Crystal record: CoNiB2 (Pmn21)

The starting structure is that of CoB (Pnma), with half of the Co replaced by Ni in one ordered arrangement.

Method
We optimised the atoms and lattice with plane-wave PBEsol, keeping the symmetry. For comparison we relaxed it with the machine-learned potential PET-OMat-S.

Computing times, on virtual CPUs of a shared Intel Xeon (Granite Rapids) server
Method | k-points | One run
PBEsol | 13×7×10 | 2.6 min on 1 CPU
r2SCAN+rVV10 | 13×7×10 | 3.6 min on 1 CPU
PET-OMat-S | n/a | under 1 s on 1 CPU
One run is the wall time to compute the 8-atom cell from scratch, at fixed geometry with those k-points, plus any analysis of its bands, orbitals and charges, which differs between methods.

The density of states is a broadened average over interpolated bands, and can be 20% or more from the value at the Fermi level itself. The properties listed below are for a state with no moment on Co or Ni.

Properties
Formation energy (eV/atom): PBEsol gives −0.391, PET-OMat-S gives −0.312
Volume per atom (Å³): PBEsol gives 7.70, PET-OMat-S gives 7.88
Bulk modulus (GPa): PET-OMat-S gives 276
Density of states at E_F (states/eV per atom): PBEsol gives 0.44

It has no band gap in PBEsol, and the states at the Fermi level are mainly Co d and Ni d.

Stability
At 0 K, PET-OMat-S finds no imaginary vibration in a supercell of 64 atoms.

Structure
data_CoNiB2
_symmetry_space_group_name_H-M 'Pmn21'
_symmetry_Int_Tables_number 31
_cell_length_a 2.971
_cell_length_b 5.347
_cell_length_c 3.877
_cell_angle_alpha 90
_cell_angle_beta 90
_cell_angle_gamma 90
loop_
_atom_site_label
_atom_site_fract_x
_atom_site_fract_y
_atom_site_fract_z
B1 0 0.225 0.8777
B2 0 0.7097 0.6226
Co1 0 0.573 0.121
Ni1 0 0.0681 0.3787